Magnetic moments of TlCoHfF7 (Cmcm)

The starting structure is that of TlCdZrF7 (Cmcm), with Cd replaced by Co, and Zr replaced by Hf.

VASP relaxed the atoms and the lattice in PBE+U, with PBE PAW potentials (F, Co, Hf_pv, Tl_d), a 520 eV cutoff, Gaussian smearing of 0.05 eV, U = 3.32 eV on Co d and 4×4×3 k-points along the computed cell's own vectors. r2SCAN was run once at that geometry, with no U, from the same starting spins. The spins are collinear and spin–orbit coupling is left out, so no moment has an orbital part. An atom's moment is the part within a sphere round it, so the atoms' moments needn't add up to the cell's. In a test, such moments on V to Ni lay typically 0.2 to 0.4 μB from measured ordered moments. In a test, a search of spin orders like the one below ended with antiparallel spins for three in four known antiferromagnets, and with parallel ones for seven in eight ferromagnets.

Computing times, on virtual CPUs of a shared server
Method | k-points | Work | Runs | Total CPU time
PBE+U (VASP) | 4×4×3 | 1 cell of 20 atoms, relaxed | 4 | 1.7 h
r2SCAN (VASP) | 4×4×3 | 1 cell of 20 atoms, fixed geometry | 1 | 84 min
A total includes any relaxation, mostly from another method's geometry, and further runs for band edges, spin states, other properties or references, whose cells and meshes can differ.

The PBE+U formation energy is against the pure elements, each relaxed by the same method but with no U on Co. It includes the fitted corrections of Wang et al. (2021) that the Materials Project uses: −0.462 eV for each F and −1.638 eV for each Co. In a test on known compounds, such values lay typically 0.05 eV per atom from measured enthalpies, and over 0.18 in one case of ten. It doesn't show whether the crystal is stable against other compounds.

The crystal is orthorhombic (Cmcm). Its 20-atom cell in POSCAR format:
TlCoHfF7
1.0
3.2871 -5.4829 0
3.2871 5.4829 0
0 0 8.2687
F Co Hf Tl
14 2 2 2
Direct
0.8052 0.1948 0.4934
0.8361 0.5508 0.75
0.4492 0.1639 0.75
0.1639 0.4492 0.25
0.8052 0.1948 0.0066
0.1948 0.8052 0.5066
0.8414 0.5331 0.25
0.4669 0.1586 0.25
0.5508 0.8361 0.25
0.5331 0.8414 0.75
0.1948 0.8052 0.9934
0.1586 0.4669 0.75
0.0018 0.9982 0.75
0.9982 0.0018 0.25
0.809 0.191 0.75
0.191 0.809 0.25
0.1886 0.8114 0.75
0.8114 0.1886 0.25
0.5 0.5 0.5
0.5 0.5 0

Spin moments in μB, in the same order of atoms:
PBE+U: 0.02 0.02 0.02 0.02 0.02 0.02 0.03 0.03 0.02 0.03 0.02 0.03 0.02 0.02 2.80 2.80 0.02 0.02 0.00 0.00
r2SCAN: 0.02 0.03 0.03 0.03 0.02 0.02 0.03 0.03 0.03 0.03 0.02 0.03 0.03 0.03 2.77 2.77 0.02 0.02 0.00 0.00

Property | Method and value
Net spin moment of the 20-atom cell | PBE+U gives 6.00 μB, r2SCAN gives 6.00 μB
Formation energy | PBE+U gives −3.219 eV/atom
Volume | PBE+U gives 14.90 Å³ per atom

In PBE+U the state given has parallel spins, and a gap at the computed k-points. Its spins started with sizes of 4 μB on Co. The crystal was first relaxed from a start with parallel spins, and one other pattern of signs was then tried at that geometry. The first state is the one given. The other had antiparallel spins that cancel, and lay within 1 meV per atom of Co of it, above or below. So small a difference leaves the true order open. The relaxation kept the symmetry of the atoms and their starting spins. Any distortions of under 0.02 Å were then averaged out.